Computed properties of HfZrSn2O8 (Pmm2)

This crystal was built from HfTiO4 (P21/m; itself made from TiO2 by substitution) by replacing Ti by Sn, then replacing 50% of the Hf by Zr in an ordered pattern.

Method
We optimised the atoms and lattice with plane-wave r2SCAN in our DFT code, keeping the symmetry. We then ran the hybrid PBE0@PBE (GPAW) on the result. For comparison we relaxed it with PBEsol (our DFT code) and the machine-learned potential MACE-MPA-0.

Computing times, on virtual CPUs of a shared Intel Xeon (Granite Rapids) server
Method | k-points | One run
r2SCAN (our DFT code) | 4×7×3 | 3.1 min on 1 CPU
PBEsol (our DFT code) | 4×7×3 | 1.9 min on 1 CPU
r2SCAN (our DFT code, second run) | 4×7×3 | 1.7 min on 1 CPU
PBE0@PBE (GPAW) | 2×4×2 | not given
MACE-MPA-0 | n/a | under 1 s on 1 CPU
One run is the wall time to compute the 12-atom cell from scratch, at fixed geometry with those k-points, plus any analysis of its bands, orbitals and charges, which differs between methods.

Structure
The crystal is orthorhombic (Pmm2). Its primitive cell in POSCAR format:
HfZrSn2O8
1.0
6.4758 0 0
0 0 -4.0053
0 9.4663 0
O Sn Zr Hf
8 2 1 1
Direct
0.5 0.25 0.9197
0.2504 0.75 0.7456
0.7489 0.25 0.2537
0.5 0.75 0.0848
0 0.25 0.5804
0.7496 0.75 0.7456
0.2511 0.25 0.2537
0 0.75 0.4179
0 0.75 0.6351
0 0.25 0.3627
0.5 0.75 0.8591
0.5 0.25 0.1417

Hf has 5 O at 1.93 to 2.10 Å; Zr has 5 O at 1.94 to 2.14 Å; Sn has 5 O at 1.93 to 2.07 Å.

Stability
At 0 K, r2SCAN finds a vibration that is very soft or unstable.

Properties
Property | Method and value
Band gap (eV) | r2SCAN gives 3.57, PBE0@PBE gives 5.46, PBEsol gives 2.92
Formation energy (eV/atom) | r2SCAN gives −2.567, PBEsol gives −2.408, MACE-MPA-0 gives −2.542
Volume per atom (Å³) | r2SCAN gives 20.46, PBEsol gives 20.45, MACE-MPA-0 gives 21.20
Harmonic-mean electron mass (m_e) | r2SCAN gives 0.818, PBEsol gives 0.875
Mean electronic permittivity | r2SCAN gives 2.87, PBEsol gives 3.09

In r2SCAN the gap is indirect; the valence edge is mainly O p.